Fe2Pd6Cu (C2/m)

Fe2Pd6Cu was built from Fe2Pt6Cu (C2/m) by replacing Pt by Pd.

How was it computed?
We optimised the atoms and lattice with plane-wave PBEsol in GPAW, keeping the symmetry. For comparison we relaxed it with the machine-learned potential MACE-MPA-0.

Computing times, on virtual CPUs of a shared Intel Xeon server
Method | k-points | One run
PBEsol (GPAW) | 9×9×4 | 5.2 min on 8 CPUs
MACE-MPA-0 | n/a | under 1 s on 1 CPU
One run is the wall time to compute the 9-atom cell from scratch, at fixed geometry with those k-points, plus any analysis of its bands, orbitals and charges, which differs between methods.

The density of states is a broadened average over interpolated bands, and can be 20% or more from the value at the Fermi level itself. The spins were started parallel, and another order may lie lower.

Where are the atoms?
The crystal is monoclinic (C2/m). Its primitive cell in extended XYZ format, in Å:
9
Lattice="4.1875 -1.9283 0.0225 4.1875 1.9283 0.0225 -2.2594 0 7.6654" pbc="T T T"
Fe 0.994 0 5.95
Fe 5.121 0 1.76
Cu 0 0 0
Pd -0.71 0 2.475
Pd 6.825 0 5.235
Pd 1.789 0 3.406
Pd 4.327 0 4.305
Pd 2.591 0 0.807
Pd 3.525 0 6.903

What does the calculation predict?
Property | PBEsol | MACE-MPA-0
Formation energy (eV/atom) | −0.082 | −0.106
Spin moment per atom (μB) | 0.89 | n/a
Volume per atom (Å³) | 13.78 | 14.47
Bulk modulus (GPa) | n/a | 164
Density of states at E_F (states/eV per atom) | 0.75 | n/a

It has no band gap in PBEsol, and the states at the Fermi level are mainly Pd d and Fe d.

What is known of its stability?
At 0 K, MACE-MPA-0 finds no imaginary vibration in a supercell of 72 atoms.